Relaxed structures: Ge3Si

In Ge3Si, one Si atom in 9 was replaced by Al or As. All runs used one cell of 36 atoms, in which the atoms and the lattice relaxed.

Al substituting for Si in Ge3Si (P3m1), 1 in 9, relaxed in PBEsol (GPAW):
{"group": "R3m", "cell": {"a": 11.876, "c": 19.688}, "sites": [["Al", "3a", 0, 0, 0.7981], ["Ge", "3a", 0, 0, 0.2555], ["Ge", "3a", 0, 0, 0.5887], ["Ge", "3a", 0, 0, 0.9229], ["Ge", "9b", 0.1079, 0.554, 0.4233], ["Ge", "9b", 0.1088, 0.5544, 0.2986], ["Ge", "9b", 0.1098, 0.5549, 0.7594], ["Ge", "9b", 0.1102, 0.5551, 0.0919], ["Ge", "9b", 0.1103, 0.5552, 0.9659], ["Ge", "9b", 0.1104, 0.2208, 0.9678], ["Ge", "18c", 0.0007, 0.3351, 0.5878], ["Si", "3a", 0, 0, 0.1324], ["Si", "3a", 0, 0, 0.4655], ["Si", "18c", 0.0017, 0.3338, 0.7983]]}

As substituting for Si in Ge3Si (P3m1), 1 in 9, relaxed in PBEsol (GPAW):
{"group": "R3m", "cell": {"a": 11.918, "c": 19.603}, "sites": [["As", "3a", 0, 0, 0.4648], ["Ge", "3a", 0, 0, 0.256], ["Ge", "3a", 0, 0, 0.5925], ["Ge", "3a", 0, 0, 0.9214], ["Ge", "9b", 0.1027, 0.5513, 0.091], ["Ge", "9b", 0.1089, 0.5544, 0.2983], ["Ge", "9b", 0.1106, 0.5553, 0.9651], ["Ge", "9b", 0.1108, 0.2216, 0.0916], ["Ge", "9b", 0.1108, 0.2216, 0.9655], ["Ge", "9b", 0.111, 0.2221, 0.758], ["Ge", "18c", 0.0001, 0.3341, 0.5887], ["Si", "3a", 0, 0, 0.1323], ["Si", "3a", 0, 0, 0.798], ["Si", "18c", 0.002, 0.3345, 0.799]]}
